Relaxed structures: Co5Ge2Si3

Hydrostatic pressure was applied to Co5Ge2Si3. The atoms and the lattice relaxed at each pressure.

Co5Ge2Si3 (P4/mmm), at 2 GPa, spin-polarized, relaxed in PBEsol:
{"group": "P4/mmm", "cell": {"a": 2.741, "c": 14.561}, "sites": [["Co", "1b", 0, 0, 0.5], ["Co", "2g", 0, 0, 0.0935], ["Co", "2g", 0, 0, 0.2797], ["Ge", "2h", 0.5, 0.5, 0.3934], ["Si", "1c", 0.5, 0.5, 0], ["Si", "2h", 0.5, 0.5, 0.1903]]}

Co5Ge2Si3 (P4/mmm), at 4 GPa, spin-polarized, relaxed in PBEsol:
{"group": "P4/mmm", "cell": {"a": 2.733, "c": 14.519}, "sites": [["Co", "1b", 0, 0, 0.5], ["Co", "2g", 0, 0, 0.0936], ["Co", "2g", 0, 0, 0.2801], ["Ge", "2h", 0.5, 0.5, 0.3934], ["Si", "1c", 0.5, 0.5, 0], ["Si", "2h", 0.5, 0.5, 0.1903]]}

Co5Ge2Si3 (P4/mmm), at 6 GPa, spin-polarized, relaxed in PBEsol:
{"group": "P4/mmm", "cell": {"a": 2.726, "c": 14.467}, "sites": [["Co", "1b", 0, 0, 0.5], ["Co", "2g", 0, 0, 0.0937], ["Co", "2g", 0, 0, 0.2806], ["Ge", "2h", 0.5, 0.5, 0.3934], ["Si", "1c", 0.5, 0.5, 0], ["Si", "2h", 0.5, 0.5, 0.1905]]}

Co5Ge2Si3 (P4/mmm), at 8 GPa, spin-polarized, relaxed in PBEsol:
{"group": "P4/mmm", "cell": {"a": 2.718, "c": 14.422}, "sites": [["Co", "1b", 0, 0, 0.5], ["Co", "2g", 0, 0, 0.0938], ["Co", "2g", 0, 0, 0.281], ["Ge", "2h", 0.5, 0.5, 0.3935], ["Si", "1c", 0.5, 0.5, 0], ["Si", "2h", 0.5, 0.5, 0.1905]]}
